Relaxed structures: Ga3Al2BAs6

In Ga3Al2BAs6, a fraction x of the Ga atoms was replaced by In. Every composition used one cell of 12 atoms with 3 of these sites, and the atoms and the lattice relaxed.

Ga3Al2BAs6 (Cm), relaxed in PBEsol (VASP):
{"group": "Cm", "cell": {"a": 20.306, "b": 3.903, "c": 6.787, "beta": 109.27}, "sites": [["Al", "2a", 0.3302, 0, 0.657], ["Al", "2a", 0.3306, 0.5, 0.1711], ["As", "2a", 0.0416, 0, 0.7103], ["As", "2a", 0.0544, 0.5, 0.2188], ["As", "2a", 0.2002, 0, 0.505], ["As", "2a", 0.2034, 0.5, 0.0692], ["As", "2a", 0.3731, 0.5, 0.8765], ["As", "2a", 0.3783, 0, 0.375], ["B", "2a", 0.1641, 0.5, 0.3252], ["Ga", "2a", 0.0025, 0, 0.0086], ["Ga", "2a", 0.0045, 0.5, 0.4981], ["Ga", "2a", 0.167, 0, 0.8352]]}

Ga3Al2BAs6 (Cm), relaxed in r2SCAN (VASP):
{"group": "Cm", "cell": {"a": 20.311, "b": 3.911, "c": 6.795, "beta": 109.27}, "sites": [["Al", "2a", 0.3306, 0, 0.6584], ["Al", "2a", 0.3309, 0.5, 0.1712], ["As", "2a", 0.0415, 0, 0.7095], ["As", "2a", 0.054, 0.5, 0.2184], ["As", "2a", 0.2009, 0, 0.5074], ["As", "2a", 0.2038, 0.5, 0.0682], ["As", "2a", 0.373, 0.5, 0.8765], ["As", "2a", 0.3777, 0, 0.3749], ["B", "2a", 0.1641, 0.5, 0.3244], ["Ga", "2a", 0.0027, 0, 0.0078], ["Ga", "2a", 0.004, 0.5, 0.498], ["Ga", "2a", 0.1668, 0, 0.8353]]}

Ga3Al2BAs6 (Cm), relaxed in SOGGA11 (VASP):
{"group": "Cm", "cell": {"a": 20.307, "b": 3.899, "c": 6.793, "beta": 109.24}, "sites": [["Al", "2a", 0.3299, 0.5, 0.1678], ["Al", "2a", 0.3301, 0, 0.6538], ["As", "2a", 0.0416, 0, 0.7137], ["As", "2a", 0.0556, 0.5, 0.2228], ["As", "2a", 0.2004, 0, 0.5025], ["As", "2a", 0.2033, 0.5, 0.0713], ["As", "2a", 0.3724, 0.5, 0.8739], ["As", "2a", 0.3778, 0, 0.3713], ["B", "2a", 0.1647, 0.5, 0.3269], ["Ga", "2a", 0.0023, 0, 0.0127], ["Ga", "2a", 0.004, 0.5, 0.4994], ["Ga", "2a", 0.1679, 0, 0.834]]}

InGa2Al2BAs6 (Cm), relaxed in PBEsol (VASP):
{"group": "Cm", "cell": {"a": 20.545, "b": 3.949, "c": 6.87, "beta": 108.95}, "sites": [["Al", "2a", 0.3286, 0, 0.6495], ["Al", "2a", 0.3298, 0.5, 0.1745], ["As", "2a", 0.0444, 0, 0.7016], ["As", "2a", 0.0588, 0.5, 0.2339], ["As", "2a", 0.2013, 0, 0.505], ["As", "2a", 0.2036, 0.5, 0.0724], ["As", "2a", 0.3641, 0.5, 0.8668], ["As", "2a", 0.3799, 0, 0.3744], ["B", "2a", 0.1658, 0.5, 0.3292], ["Ga", "2a", 0.0059, 0.5, 0.4991], ["Ga", "2a", 0.1688, 0, 0.8373], ["In", "2a", 0.499, 0.5, 0.0063]]}

InGa2Al2BAs6 (Cm), relaxed in r2SCAN (VASP):
{"group": "Cm", "cell": {"a": 20.561, "b": 3.957, "c": 6.884, "beta": 108.95}, "sites": [["Al", "2a", 0.3288, 0, 0.6515], ["Al", "2a", 0.33, 0.5, 0.1738], ["As", "2a", 0.044, 0, 0.6998], ["As", "2a", 0.0586, 0.5, 0.2342], ["As", "2a", 0.2021, 0, 0.508], ["As", "2a", 0.2039, 0.5, 0.0712], ["As", "2a", 0.3645, 0.5, 0.8671], ["As", "2a", 0.379, 0, 0.3741], ["B", "2a", 0.1659, 0.5, 0.3289], ["Ga", "2a", 0.0053, 0.5, 0.4982], ["Ga", "2a", 0.1683, 0, 0.8372], ["In", "2a", 0.4996, 0.5, 0.0061]]}

InGa2Al2BAs6 (Cm), relaxed in SOGGA11 (VASP):
{"group": "Cm", "cell": {"a": 20.596, "b": 3.943, "c": 6.868, "beta": 108.8}, "sites": [["Al", "2a", 0.3276, 0, 0.645], ["Al", "2a", 0.3296, 0.5, 0.1771], ["As", "2a", 0.0452, 0, 0.7043], ["As", "2a", 0.0606, 0.5, 0.2339], ["As", "2a", 0.2012, 0, 0.5021], ["As", "2a", 0.2043, 0.5, 0.0762], ["As", "2a", 0.3604, 0.5, 0.8633], ["As", "2a", 0.3812, 0, 0.3745], ["B", "2a", 0.1666, 0.5, 0.3308], ["Ga", "2a", 0.0072, 0.5, 0.4985], ["Ga", "2a", 0.1701, 0, 0.8378], ["In", "2a", 0.496, 0.5, 0.0065]]}

In2GaAl2BAs6 (Cm), relaxed in PBEsol (VASP):
{"group": "Cm", "cell": {"a": 20.651, "b": 3.984, "c": 6.992, "beta": 108.74}, "sites": [["Al", "2a", 0.3296, 0, 0.6492], ["Al", "2a", 0.3311, 0.5, 0.1769], ["As", "2a", 0.0383, 0, 0.6955], ["As", "2a", 0.0589, 0.5, 0.2348], ["As", "2a", 0.2028, 0, 0.4947], ["As", "2a", 0.2069, 0.5, 0.0904], ["As", "2a", 0.3633, 0.5, 0.867], ["As", "2a", 0.3796, 0, 0.3727], ["B", "2a", 0.1661, 0.5, 0.3296], ["Ga", "2a", 0.0044, 0.5, 0.4954], ["In", "2a", 0.1702, 0, 0.8351], ["In", "2a", 0.4989, 0.5, 0.0087]]}

In2GaAl2BAs6 (Cm), relaxed in r2SCAN (VASP):
{"group": "Cm", "cell": {"a": 20.683, "b": 3.994, "c": 7.007, "beta": 108.7}, "sites": [["Al", "2a", 0.3299, 0, 0.6512], ["Al", "2a", 0.3312, 0.5, 0.1764], ["As", "2a", 0.0377, 0, 0.6933], ["As", "2a", 0.0589, 0.5, 0.235], ["As", "2a", 0.2037, 0, 0.498], ["As", "2a", 0.2072, 0.5, 0.0894], ["As", "2a", 0.3637, 0.5, 0.8676], ["As", "2a", 0.3787, 0, 0.3724], ["B", "2a", 0.1665, 0.5, 0.3291], ["Ga", "2a", 0.0036, 0.5, 0.4941], ["In", "2a", 0.1694, 0, 0.8351], ["In", "2a", 0.4995, 0.5, 0.0083]]}

In2GaAl2BAs6 (Cm), relaxed in SOGGA11 (VASP):
{"group": "Cm", "cell": {"a": 20.673, "b": 3.976, "c": 7.02, "beta": 108.57}, "sites": [["Al", "2a", 0.3295, 0, 0.6431], ["Al", "2a", 0.3307, 0.5, 0.1777], ["As", "2a", 0.0378, 0, 0.6994], ["As", "2a", 0.0609, 0.5, 0.237], ["As", "2a", 0.2032, 0, 0.4909], ["As", "2a", 0.2075, 0.5, 0.0956], ["As", "2a", 0.3592, 0.5, 0.8622], ["As", "2a", 0.381, 0, 0.3702], ["B", "2a", 0.1672, 0.5, 0.332], ["Ga", "2a", 0.0061, 0.5, 0.4959], ["In", "2a", 0.1713, 0, 0.8342], ["In", "2a", 0.4958, 0.5, 0.012]]}

In3Al2BAs6 (Cm), relaxed in HSE06 (VASP):
{"group": "Cm", "cell": {"a": 21.046, "b": 4.047, "c": 7.082, "beta": 109.07}, "sites": [["Al", "2a", 0.3284, 0, 0.6546], ["Al", "2a", 0.3292, 0.5, 0.1728], ["As", "2a", 0.0415, 0, 0.7118], ["As", "2a", 0.0621, 0.5, 0.225], ["As", "2a", 0.2033, 0, 0.4976], ["As", "2a", 0.2074, 0.5, 0.0857], ["As", "2a", 0.3651, 0.5, 0.8708], ["As", "2a", 0.3716, 0, 0.3684], ["B", "2a", 0.1681, 0.5, 0.3252], ["In", "2a", 0.0004, 0, 0.0116], ["In", "2a", 0.0022, 0.5, 0.4901], ["In", "2a", 0.1705, 0, 0.8363]]}

In3Al2BAs6 (Cm), relaxed in PBEsol (VASP):
{"group": "Cm", "cell": {"a": 21.028, "b": 4.046, "c": 7.068, "beta": 109.1}, "sites": [["Al", "2a", 0.3281, 0, 0.654], ["Al", "2a", 0.3293, 0.5, 0.1734], ["As", "2a", 0.0419, 0, 0.7132], ["As", "2a", 0.0624, 0.5, 0.2243], ["As", "2a", 0.2027, 0, 0.495], ["As", "2a", 0.2074, 0.5, 0.0871], ["As", "2a", 0.3646, 0.5, 0.8703], ["As", "2a", 0.3721, 0, 0.369], ["B", "2a", 0.1681, 0.5, 0.3258], ["In", "2a", 0.0026, 0.5, 0.49], ["In", "2a", 0.1712, 0, 0.836], ["In", "2a", 0.4996, 0.5, 0.012]]}

In3Al2BAs6 (Cm), relaxed in r2SCAN (VASP):
{"group": "Cm", "cell": {"a": 21.064, "b": 4.061, "c": 7.082, "beta": 109.06}, "sites": [["Al", "2a", 0.3284, 0, 0.6552], ["Al", "2a", 0.3294, 0.5, 0.1734], ["As", "2a", 0.0415, 0, 0.7114], ["As", "2a", 0.0623, 0.5, 0.2243], ["As", "2a", 0.2035, 0, 0.4982], ["As", "2a", 0.2077, 0.5, 0.0861], ["As", "2a", 0.3648, 0.5, 0.8706], ["As", "2a", 0.3714, 0, 0.3685], ["B", "2a", 0.1681, 0.5, 0.3247], ["In", "2a", 0.0001, 0, 0.0115], ["In", "2a", 0.0021, 0.5, 0.4897], ["In", "2a", 0.1706, 0, 0.8363]]}

In3Al2BAs6 (Cm), relaxed in SOGGA11 (VASP):
{"group": "Cm", "cell": {"a": 21.096, "b": 4.038, "c": 7.101, "beta": 109.01}, "sites": [["Al", "2a", 0.3269, 0, 0.6457], ["Al", "2a", 0.3293, 0.5, 0.1739], ["As", "2a", 0.0431, 0, 0.7241], ["As", "2a", 0.064, 0.5, 0.225], ["As", "2a", 0.2022, 0, 0.4882], ["As", "2a", 0.2085, 0.5, 0.0919], ["As", "2a", 0.36, 0.5, 0.8638], ["As", "2a", 0.3733, 0, 0.3672], ["B", "2a", 0.1687, 0.5, 0.3256], ["In", "2a", 0.005, 0.5, 0.4943], ["In", "2a", 0.1734, 0, 0.8347], ["In", "2a", 0.4955, 0.5, 0.0157]]}
